Tetragonal HgGaO2 from first principles

This crystal was built from CuGaO2 (P4mm; itself made from SnO by substitution) by replacing Cu by Hg.

Method
We optimised the atoms and lattice with plane-wave PBE+D3(BJ) in Quantum ESPRESSO, keeping the symmetry.

Computing times, on virtual CPUs of a shared server
Method | k-points | One run
PBE+D3(BJ) (Quantum ESPRESSO) | 9×9×11 | 1.7 min on 1 CPU
r2SCAN+D4 (VASP) | 9×9×11 | not given
One run is the wall time to compute the 4-atom cell from scratch, at fixed geometry with those k-points, plus any analysis of its bands, orbitals and charges, which differs between methods.

An atom moved by 1.4 Å as the cell relaxed, so its bonds may not be those that it was built with. The cell's proportions changed by 35% as it relaxed. A machine-learned potential finds that this structure, once disturbed, distorts and gains at least 353 meV per atom. The density of states is a broadened average over interpolated bands, and can be 20% or more from the value at the Fermi level itself. The Fermi velocity is from interpolated bands, which at times puts it 10 to 20% too low.

Properties
Property | PBE+D3(BJ)
Formation energy (eV/atom) | −0.599
Volume per atom (Å³) | 14.81
Density of states at E_F (states/eV per atom) | 0.37
Mean Fermi velocity (10⁵ m/s) | 4.2

It has no band gap in PBE+D3(BJ), and the states at the Fermi level are mainly Hg s and O p. Local-orbital LDA in the program SIESTA has no result, as it relaxes the crystal to another structure.

Structure
The crystal is tetragonal (P4mm). Its primitive cell in fractional coordinates:
a, b, c = 3.785, 3.785, 4.136 Å; α, β, γ = 90°, 90°, 90°
O 0.5 0 0.8277
O 0 0.5 0.8277
Hg 0 0 0.4339
Ga 0.5 0.5 0.9107